Relaxed structures: Mo3ReS8

In Mo3ReS8, every Re atom was replaced by Ta or W. Each began in the structure of Mo3ReS8, and the atoms and the lattice relaxed within its symmetry.

Mo3WS8 (P-6m2), relaxed in PBE+D3(BJ) (VASP):
{"group": "P-6m2", "cell": {"a": 3.149, "c": 24.168}, "sites": [["Mo", "1e", "2/3", "1/3", 0], ["Mo", "2h", "1/3", "2/3", 0.2497], ["S", "2h", "1/3", "2/3", 0.0648], ["S", "2h", "1/3", "2/3", 0.4348], ["S", "2i", "2/3", "1/3", 0.1849], ["S", "2i", "2/3", "1/3", 0.3144], ["W", "1f", "2/3", "1/3", 0.5]]}
